Crystal record: Sn2GeC3Si4 (Cm)

This crystal was modelled from SnGe2Si2 (Cm; itself made from Si by substitution) by replacing 75% of the Ge by C in an ordered pattern.

The geometry is from r2SCAN (VASP, 520 eV cutoff) under symmetry constraints. Values from the machine-learned potential MACE-MPA-0 follow a separate relaxation.

Computing times, on virtual CPUs of a shared server
Method | k-points | One run
r2SCAN (VASP) | 8×6×8 | 1.7 min on 16 CPUs
MS2 (VASP) | 8×6×8 | 2.8 min on 4 CPUs
MACE-MPA-0 | n/a | under 1 s on 1 CPU
One run is the wall time to compute the 10-atom cell from scratch, at fixed geometry with those k-points, plus any analysis of its bands, orbitals and charges, which differs between methods.

The cell's proportions changed by 24% as it relaxed. The density of states is a broadened average over interpolated bands, and can be 20% or more from the value at the Fermi level itself. The formation energy's elemental references include diamond-cubic C.

data_Sn2GeC3Si4
_symmetry_space_group_name_H-M 'Cm'
_symmetry_Int_Tables_number 8
_cell_length_a 20.565
_cell_length_b 3.175
_cell_length_c 5.154
_cell_angle_alpha 90
_cell_angle_beta 102.92
_cell_angle_gamma 90
loop_
_atom_site_label
_atom_site_fract_x
_atom_site_fract_y
_atom_site_fract_z
Si1 0.696 0 0.4722
Si2 0.2856 0 0.9388
Si3 0.7923 0 0.2896
Si4 0.8782 0 0.6695
Ge1 0.1322 0 0.9275
C1 0.6307 0 0.1548
C2 0.2005 0 0.692
C3 0.3625 0 0.8253
Sn1 0.5183 0 0.1533
Sn2 0.0036 0 0.6269

Formation energy (eV/atom): r2SCAN gives 0.333, MACE-MPA-0 gives 0.285
Volume per atom (Å³): r2SCAN gives 16.40, MACE-MPA-0 gives 16.12
Bulk modulus (GPa): MACE-MPA-0 gives 92
Density of states within 0.4 eV of E_F (states/eV per atom): r2SCAN gives 0.18

It has no band gap in r2SCAN.

At 0 K, MACE-MPA-0 finds no imaginary vibration in a supercell of 80 atoms. In r2SCAN it is unstable against its elements.